Relaxed structures: YSc4In2N7

One point defect at a time was put into YSc4In2N7: N vacancy (next to 2 In and 4 Sc); Sc vacancy (site 4 of 4); Y-on-Sc antisite (site 4 of 4). The perfect cell has 28 atoms. Its lattice was held, and the atoms relaxed.

A neutral N vacancy (next to 2 In and 4 Sc) in YSc4In2N7 (Cm), 28-atom cell, relaxed in PBEsol (VASP):
27
Lattice="0 -6.5067 0 7.0562 -1.6267 0.026 -2.9439 -3.2533 7.3336" pbc="T T T"
N 4.873 -4.891 0.641
N 4.858 -1.613 0.643
In 2.607 -1.583 1.143
In 2.609 -4.933 1.155
N 0.357 -4.893 1.635
N 0.347 -1.612 1.628
Sc 5.339 -6.49 2.093
Sc 5.213 -3.265 2.157
N 3.009 -3.245 2.726
Sc 0.634 -6.516 3.158
Sc 0.767 -3.249 3.162
N 5.582 -8.126 3.684
N 5.567 -4.89 3.677
Sc 3.394 -8.212 4.246
Sc 3.389 -4.8 4.242
N 1.109 -8.126 4.627
N 1.126 -4.888 4.619
Sc -1.1 -8.142 5.212
Sc -1.144 -4.865 5.171
N 3.749 -6.51 5.607
N 3.759 -9.758 5.652
Y 1.47 -9.763 6.317
Y 1.494 -6.501 6.296
N -0.786 -9.763 6.71
N -0.76 -6.517 6.824
In -2.909 -6.491 7.327
In -2.931 -3.268 7.314

A neutral Sc vacancy (site 4 of 4) in YSc4In2N7 (Cm), 28-atom cell, spin-polarized, relaxed in PBEsol (VASP):
27
Lattice="0 -6.5067 0 7.0562 -1.6267 0.026 -2.9439 -3.2533 7.3336" pbc="T T T"
N 4.889 -4.89 0.602
N 4.857 -1.612 0.605
In 2.578 -1.617 1.076
In 2.597 -4.887 1.193
N 0.382 -1.618 1.636
N 0.327 -4.887 1.719
Sc 5.237 -3.25 2.106
Sc 5.271 -6.503 2.211
N 3.048 -6.525 2.721
N 3.01 -3.231 2.698
Sc 0.708 -6.483 3.168
Sc 0.736 -3.277 3.167
N 5.567 -8.246 3.588
N 5.58 -4.765 3.581
Sc 3.439 -8.109 4.191
Sc 3.437 -4.911 4.197
N 1.307 -4.874 4.591
N 1.063 -8.134 4.651
Sc -1.144 -8.148 5.168
N 3.768 -9.751 5.653
N 3.634 -6.521 5.706
Y 1.454 -9.775 6.292
Y 1.398 -6.475 6.279
N -0.756 -9.631 6.913
N -0.779 -6.643 6.914
In 4.124 -8.106 7.299
In 4.139 -4.914 7.285

A neutral Y-on-Sc antisite (site 4 of 4) in YSc4In2N7 (Cm), 28-atom cell, relaxed in PBEsol (VASP):
28
Lattice="0 -6.5067 0 7.0562 -1.6267 0.026 -2.9439 -3.2533 7.3336" pbc="T T T"
In 0.002 -3.265 0.003
N 4.872 -4.887 0.646
N 4.857 -1.619 0.639
In 2.598 -4.882 1.11
In 2.608 -1.624 1.119
N 0.367 -1.622 1.632
N 0.343 -4.884 1.663
Sc 5.231 -6.504 2.142
Sc 5.237 -3.255 2.151
N 3.012 -6.511 2.705
N 3.002 -3.248 2.698
Sc 0.761 -6.514 3.125
Sc 0.762 -3.246 3.123
N 5.583 -8.178 3.662
N 5.586 -4.836 3.659
Sc 3.355 -8.141 4.159
Sc 3.349 -4.874 4.158
N 1.103 -8.137 4.646
N 1.165 -4.876 4.637
Sc -1.131 -8.135 5.181
Y -1.129 -4.879 5.249
N 3.764 -9.759 5.661
N 3.686 -6.51 5.66
Y 1.53 -9.75 6.31
Y 1.512 -6.518 6.321
N -0.75 -9.708 6.82
N -0.759 -6.558 6.824
In 4.112 -11.374 7.357
